Relaxed structures: Ba3Ge4

Films of Ba3Ge4 with (100) faces were cut to different thicknesses. Each has the bulk's composition, and bare surfaces. The in-plane lattice was held at the bulk's, and all atoms relaxed.

The (100) surface of Ba3Ge4 (Immm), 4.2 Å film, relaxed in r2SCAN:
14
Lattice="19.6693 0 0 0 5.0802 0 0 0 15.1238" pbc="T T F"
Ba 3.646 0 6.176
Ba 16.024 0 6.176
Ge 1.301 2.54 6.336
Ge 18.368 2.54 6.336
Ba 9.835 2.54 6.536
Ge 7.156 0 6.822
Ge 12.513 0 6.822
Ge 2.678 2.54 8.301
Ge 16.991 2.54 8.301
Ba 0 0 8.588
Ge 8.533 0 8.788
Ge 11.136 0 8.788
Ba 6.189 2.54 8.948
Ba 13.48 2.54 8.948

The (100) surface of Ba3Ge4 (Immm), 4.2 Å film, relaxed in PBEsol:
14
Lattice="19.4434 0 0 0 4.9753 0 0 0 15.1238" pbc="T T F"
Ba 3.609 0 6.194
Ba 15.835 0 6.194
Ge 1.281 2.488 6.326
Ge 18.162 2.488 6.326
Ba 9.722 2.488 6.563
Ge 7.058 0 6.822
Ge 12.385 0 6.822
Ge 2.664 2.488 8.301
Ge 16.78 2.488 8.301
Ba 0 0 8.561
Ge 8.441 0 8.798
Ge 11.003 0 8.798
Ba 6.113 2.488 8.93
Ba 13.331 2.488 8.93

The (100) surface of Ba3Ge4 (Immm), 6.4 Å film, relaxed in r2SCAN:
21
Lattice="19.6693 0 0 0 5.0802 0 0 0 17.2476" pbc="T T F"
Ba 9.835 2.54 6.217
Ba 3.471 0 6.313
Ba 16.198 0 6.313
Ge 1.234 2.54 6.437
Ge 18.435 2.54 6.437
Ge 7.269 0 6.559
Ge 12.401 0 6.559
Ba 0 0 8.624
Ge 8.585 0 8.624
Ge 11.084 0 8.624
Ge 2.601 2.54 8.624
Ba 6.232 2.54 8.624
Ba 13.437 2.54 8.624
Ge 17.068 2.54 8.624
Ge 7.269 0 10.689
Ge 12.401 0 10.689
Ge 1.234 2.54 10.81
Ge 18.435 2.54 10.81
Ba 3.471 0 10.934
Ba 16.198 0 10.934
Ba 9.835 2.54 11.03

The (100) surface of Ba3Ge4 (Immm), 6.4 Å film, relaxed in PBEsol:
21
Lattice="19.4434 0 0 0 4.9753 0 0 0 17.2476" pbc="T T F"
Ba 3.454 0 6.348
Ba 15.989 0 6.348
Ba 9.722 2.488 6.256
Ge 1.234 2.488 6.452
Ge 18.21 2.488 6.452
Ge 7.167 0 6.558
Ge 12.276 0 6.558
Ba 0 0 8.624
Ge 8.479 0 8.624
Ge 10.964 0 8.624
Ge 2.609 2.488 8.624
Ba 6.148 2.488 8.624
Ba 13.296 2.488 8.624
Ge 16.834 2.488 8.624
Ge 7.167 0 10.689
Ge 12.276 0 10.689
Ge 1.234 2.488 10.795
Ge 18.21 2.488 10.795
Ba 3.454 0 10.899
Ba 15.989 0 10.899
Ba 9.722 2.488 10.992

The (100) surface of Ba3Ge4 (Immm), 8.5 Å film, relaxed in r2SCAN:
28
Lattice="19.6693 0 0 0 5.0802 0 0 0 19.3714" pbc="T T F"
Ba 3.519 0 6.148
Ba 16.151 0 6.148
Ge 1.225 2.54 6.216
Ge 18.444 2.54 6.216
Ba 9.835 2.54 6.432
Ge 7.208 0 6.723
Ge 12.462 0 6.723
Ba 0 0 8.367
Ge 2.526 2.54 8.394
Ge 17.143 2.54 8.394
Ba 6.194 2.54 8.73
Ba 13.475 2.54 8.73
Ge 8.553 0 8.767
Ge 11.116 0 8.767
Ba 3.641 0 10.641
Ba 16.029 0 10.641
Ge 1.281 2.54 10.604
Ge 18.388 2.54 10.604
Ge 7.308 0 10.977
Ge 12.361 0 10.977
Ba 9.835 2.54 11.004
Ge 2.627 2.54 12.648
Ge 17.042 2.54 12.648
Ba 0 0 12.939
Ge 8.609 0 13.156
Ge 11.06 0 13.156
Ba 6.316 2.54 13.224
Ba 13.353 2.54 13.224

The (100) surface of Ba3Ge4 (Immm), 8.5 Å film, relaxed in PBEsol:
28
Lattice="19.4434 0 0 0 4.9753 0 0 0 19.3714" pbc="T T F"
Ba 3.497 0 6.192
Ba 15.947 0 6.192
Ge 1.223 2.488 6.223
Ge 18.221 2.488 6.223
Ba 9.722 2.488 6.506
Ge 7.098 0 6.74
Ge 12.345 0 6.74
Ba 0 0 8.385
Ge 2.518 2.488 8.397
Ge 16.925 2.488 8.397
Ge 8.448 0 8.782
Ge 10.995 0 8.782
Ba 6.107 2.488 8.763
Ba 13.336 2.488 8.763
Ba 3.614 0 10.608
Ba 15.829 0 10.608
Ge 1.273 2.488 10.589
Ge 18.17 2.488 10.589
Ge 7.203 0 10.975
Ge 12.24 0 10.975
Ba 9.722 2.488 10.986
Ge 2.624 2.488 12.631
Ge 16.82 2.488 12.631
Ba 0 0 12.865
Ge 8.499 0 13.149
Ge 10.944 0 13.149
Ba 6.225 2.488 13.18
Ba 13.218 2.488 13.18

The (100) surface of Ba3Ge4 (Immm), 10.6 Å film, relaxed in r2SCAN:
35
Lattice="19.6693 0 0 0 5.0802 0 0 0 21.4951" pbc="T T F"
Ba 3.449 0 6.21
Ba 16.22 0 6.21
Ba 9.835 2.54 6.18
Ge 7.249 0 6.503
Ge 12.42 0 6.503
Ge 1.234 2.54 6.465
Ge 18.435 2.54 6.465
Ge 2.672 2.54 8.539
Ba 6.216 2.54 8.515
Ba 13.453 2.54 8.515
Ge 16.997 2.54 8.539
Ba 0 0 8.641
Ge 8.574 0 8.553
Ge 11.096 0 8.553
Ba 3.59 0 10.748
Ge 7.282 0 10.748
Ge 12.387 0 10.748
Ba 16.079 0 10.748
Ge 1.321 2.54 10.748
Ba 9.835 2.54 10.748
Ge 18.348 2.54 10.748
Ba 0 0 12.854
Ge 8.574 0 12.942
Ge 11.096 0 12.942
Ge 2.672 2.54 12.956
Ba 6.216 2.54 12.98
Ba 13.453 2.54 12.98
Ge 16.997 2.54 12.956
Ge 7.249 0 14.992
Ge 12.42 0 14.992
Ge 1.234 2.54 15.03
Ge 18.435 2.54 15.03
Ba 3.449 0 15.285
Ba 16.22 0 15.285
Ba 9.835 2.54 15.315

The (100) surface of Ba3Ge4 (Immm), 10.6 Å film, relaxed in PBEsol:
35
Lattice="19.4434 0 0 0 4.9753 0 0 0 21.4951" pbc="T T F"
Ba 3.431 0 6.271
Ba 16.012 0 6.271
Ba 9.722 2.488 6.251
Ge 7.147 0 6.522
Ge 12.297 0 6.522
Ge 1.232 2.488 6.478
Ge 18.212 2.488 6.478
Ge 8.467 0 8.573
Ge 10.977 0 8.573
Ge 2.649 2.488 8.561
Ba 6.128 2.488 8.561
Ba 13.315 2.488 8.561
Ge 16.795 2.488 8.561
Ba 0 0 8.655
Ba 3.566 0 10.748
Ge 7.172 0 10.748
Ge 12.271 0 10.748
Ba 15.878 0 10.748
Ge 1.303 2.488 10.748
Ba 9.722 2.488 10.748
Ge 18.141 2.488 10.748
Ba 0 0 12.84
Ge 8.467 0 12.922
Ge 10.977 0 12.922
Ge 2.649 2.488 12.935
Ba 6.128 2.488 12.935
Ba 13.315 2.488 12.935
Ge 16.795 2.488 12.935
Ge 7.147 0 14.973
Ge 12.297 0 14.973
Ge 1.232 2.488 15.018
Ge 18.212 2.488 15.018
Ba 3.431 0 15.224
Ba 16.012 0 15.224
Ba 9.722 2.488 15.244
